Relaxed structures: NbAu2

In NbAu2, one Nb atom in 9 was replaced by Sc, Mn or W. All runs used one cell of 27 atoms, in which the atoms and the lattice relaxed.

NbAu2 (P6/mmm), relaxed in r2SCAN+rVV10:
{"group": "P6/mmm", "cell": {"a": 4.642, "c": 2.733}, "sites": [["Au", "2d", "1/3", "2/3", 0.5], ["Nb", "1a", 0, 0, 0]]}

NbAu2 (P6/mmm), relaxed in HSE12s:
{"group": "P6/mmm", "cell": {"a": 4.659, "c": 2.727}, "sites": [["Au", "2d", "1/3", "2/3", 0.5], ["Nb", "1a", 0, 0, 0]]}

Sc substituting for Nb in NbAu2 (P6/mmm), 1 in 9, relaxed in r2SCAN:
{"group": "P6/mmm", "cell": {"a": 8.083, "c": 8.268}, "sites": [["Au", "6k", 0, 0.3343, 0.5], ["Au", "12n", 0, 0.3335, 0.1673], ["Nb", "2c", "1/3", "2/3", 0], ["Nb", "2e", 0, 0, 0.3505], ["Nb", "4h", "1/3", "2/3", 0.3295], ["Sc", "1a", 0, 0, 0]]}

Sc substituting for Nb in NbAu2 (P6/mmm), 1 in 9, relaxed in PBEsol:
{"group": "P6/mmm", "cell": {"a": 8.013, "c": 8.218}, "sites": [["Au", "6k", 0, 0.334, 0.5], ["Au", "12n", 0, 0.3336, 0.1673], ["Nb", "2c", "1/3", "2/3", 0], ["Nb", "2e", 0, 0, 0.3479], ["Nb", "4h", "1/3", "2/3", 0.3304], ["Sc", "1a", 0, 0, 0]]}

Sc substituting for Nb in NbAu2 (P6/mmm), 1 in 9, relaxed in r2SCAN+rVV10:
{"group": "P6/mmm", "cell": {"a": 8.048, "c": 8.234}, "sites": [["Au", "6k", 0, 0.3342, 0.5], ["Au", "12n", 0, 0.3335, 0.1673], ["Nb", "2c", "1/3", "2/3", 0], ["Nb", "2e", 0, 0, 0.3494], ["Nb", "4h", "1/3", "2/3", 0.33], ["Sc", "1a", 0, 0, 0]]}

Sc substituting for Nb in NbAu2 (P6/mmm), 1 in 9, relaxed in HSE06:
{"group": "P6/mmm", "cell": {"a": 8.083, "c": 8.224}, "sites": [["Au", "6k", 0, 0.3344, 0.5], ["Au", "12n", 0, 0.3336, 0.1675], ["Nb", "2c", "1/3", "2/3", 0], ["Nb", "2e", 0, 0, 0.3531], ["Nb", "4h", "1/3", "2/3", 0.3284], ["Sc", "1a", 0, 0, 0]]}

Sc substituting for Nb in NbAu2 (P6/mmm), 1 in 9, relaxed in HSE12s:
{"group": "P6/mmm", "cell": {"a": 8.086, "c": 8.22}, "sites": [["Au", "6k", 0, 0.3345, 0.5], ["Au", "12n", 0, 0.3336, 0.1674], ["Nb", "2c", "1/3", "2/3", 0], ["Nb", "2e", 0, 0, 0.3541], ["Nb", "4h", "1/3", "2/3", 0.3287], ["Sc", "1a", 0, 0, 0]]}

Mn substituting for Nb in NbAu2 (P6/mmm), 1 in 9, spin-polarized, relaxed in r2SCAN:
{"group": "P6/mmm", "cell": {"a": 8.075, "c": 8.248}, "sites": [["Au", "6k", 0, 0.3339, 0.5], ["Au", "12n", 0, 0.3333, 0.1664], ["Mn", "1a", 0, 0, 0], ["Nb", "2c", "1/3", "2/3", 0], ["Nb", "2e", 0, 0, 0.3468], ["Nb", "4h", "1/3", "2/3", 0.3307]]}

Mn substituting for Nb in NbAu2 (P6/mmm), 1 in 9, spin-polarized, relaxed in PBEsol:
{"group": "P6/mmm", "cell": {"a": 8.004, "c": 8.179}, "sites": [["Au", "6k", 0, 0.3335, 0.5], ["Au", "12n", 0, 0.3332, 0.1662], ["Mn", "1a", 0, 0, 0], ["Nb", "2c", "1/3", "2/3", 0], ["Nb", "2e", 0, 0, 0.3404], ["Nb", "4h", "1/3", "2/3", 0.3318]]}

Mn substituting for Nb in NbAu2 (P6/mmm), 1 in 9, spin-polarized, relaxed in r2SCAN+rVV10:
{"group": "P6/mmm", "cell": {"a": 8.039, "c": 8.214}, "sites": [["Au", "6k", 0, 0.3339, 0.5], ["Au", "12n", 0, 0.3332, 0.1664], ["Mn", "1a", 0, 0, 0], ["Nb", "2c", "1/3", "2/3", 0], ["Nb", "2e", 0, 0, 0.3456], ["Nb", "4h", "1/3", "2/3", 0.331]]}

Mn substituting for Nb in NbAu2 (P6/mmm), 1 in 9, spin-polarized, relaxed in HSE06:
{"group": "P6/mmm", "cell": {"a": 8.08, "c": 8.214}, "sites": [["Au", "6k", 0, 0.3342, 0.5], ["Au", "12n", 0, 0.3335, 0.1666], ["Mn", "1a", 0, 0, 0], ["Nb", "2c", "1/3", "2/3", 0], ["Nb", "2e", 0, 0, 0.3516], ["Nb", "4h", "1/3", "2/3", 0.3301]]}

Mn substituting for Nb in NbAu2 (P6/mmm), 1 in 9, spin-polarized, relaxed in HSE12s:
{"group": "P6/mmm", "cell": {"a": 8.086, "c": 8.213}, "sites": [["Au", "6k", 0, 0.3343, 0.5], ["Au", "12n", 0, 0.3336, 0.1667], ["Mn", "1a", 0, 0, 0], ["Nb", "2c", "1/3", "2/3", 0], ["Nb", "2e", 0, 0, 0.3533], ["Nb", "4h", "1/3", "2/3", 0.3304]]}

W substituting for Nb in NbAu2 (P6/mmm), 1 in 9, relaxed in r2SCAN:
{"group": "P6/mmm", "cell": {"a": 8.064, "c": 8.222}, "sites": [["Au", "6k", 0, 0.3331, 0.5], ["Au", "12n", 0, 0.333, 0.166], ["Nb", "2c", "1/3", "2/3", 0], ["Nb", "2e", 0, 0, 0.3282], ["Nb", "4h", "1/3", "2/3", 0.3352], ["W", "1a", 0, 0, 0]]}

W substituting for Nb in NbAu2 (P6/mmm), 1 in 9, relaxed in PBEsol:
{"group": "P6/mmm", "cell": {"a": 7.996, "c": 8.182}, "sites": [["Au", "6k", 0, 0.3331, 0.5], ["Au", "12n", 0, 0.333, 0.1661], ["Nb", "2c", "1/3", "2/3", 0], ["Nb", "2e", 0, 0, 0.3285], ["Nb", "4h", "1/3", "2/3", 0.335], ["W", "1a", 0, 0, 0]]}

W substituting for Nb in NbAu2 (P6/mmm), 1 in 9, relaxed in r2SCAN+rVV10:
{"group": "P6/mmm", "cell": {"a": 8.03, "c": 8.193}, "sites": [["Au", "6k", 0, 0.3331, 0.5], ["Au", "12n", 0, 0.333, 0.166], ["Nb", "2c", "1/3", "2/3", 0], ["Nb", "2e", 0, 0, 0.3286], ["Nb", "4h", "1/3", "2/3", 0.335], ["W", "1a", 0, 0, 0]]}

W substituting for Nb in NbAu2 (P6/mmm), 1 in 9, relaxed in HSE06:
{"group": "P6/mmm", "cell": {"a": 8.058, "c": 8.18}, "sites": [["Au", "6k", 0, 0.3331, 0.5], ["Au", "12n", 0, 0.333, 0.166], ["Nb", "2c", "1/3", "2/3", 0], ["Nb", "2e", 0, 0, 0.3284], ["Nb", "4h", "1/3", "2/3", 0.3352], ["W", "1a", 0, 0, 0]]}

W substituting for Nb in NbAu2 (P6/mmm), 1 in 9, relaxed in HSE12s:
{"group": "P6/mmm", "cell": {"a": 8.06, "c": 8.17}, "sites": [["Au", "6k", 0, 0.3331, 0.5], ["Au", "12n", 0, 0.333, 0.166], ["Nb", "2c", "1/3", "2/3", 0], ["Nb", "2e", 0, 0, 0.3281], ["Nb", "4h", "1/3", "2/3", 0.3352], ["W", "1a", 0, 0, 0]]}
